Relaxed structures: Sn2Ge2SeTe3

In Sn2Ge2SeTe3, a fraction x of the Ge atoms was replaced by Pb. Every composition used one cell of 16 atoms with 4 of these sites, and the atoms and the lattice relaxed.

Sn2Ge2SeTe3 (Cm), relaxed in PBEsol (VASP):
{"group": "Cm", "cell": {"a": 7.349, "b": 4.239, "c": 14.321, "beta": 99.97}, "sites": [["Ge", "2a", 0.0017, 0.5, 0.4962], ["Ge", "2a", 0.2555, 0.5, 0.2555], ["Se", "2a", 0.3693, 0.5, 0.6171], ["Sn", "2a", 0.0003, 0, 0.9978], ["Sn", "2a", 0.2409, 0, 0.7225], ["Te", "2a", 0.1223, 0.5, 0.8728], ["Te", "2a", 0.128, 0, 0.3892], ["Te", "2a", 0.3819, 0, 0.1488]]}

Sn2Pb2SeTe3 (Cm), relaxed in PBEsol (VASP):
{"group": "Cm", "cell": {"a": 7.694, "b": 4.44, "c": 14.726, "beta": 99.99}, "sites": [["Pb", "2a", 0.2499, 0, 0.7505], ["Pb", "2a", 0.4951, 0, 0.4854], ["Se", "2a", 0.1223, 0, 0.3659], ["Sn", "2a", 0.0028, 0, 0.0087], ["Sn", "2a", 0.2535, 0.5, 0.2605], ["Te", "2a", 0.1271, 0.5, 0.8814], ["Te", "2a", 0.3721, 0.5, 0.6158], ["Te", "2a", 0.3772, 0, 0.1318]]}
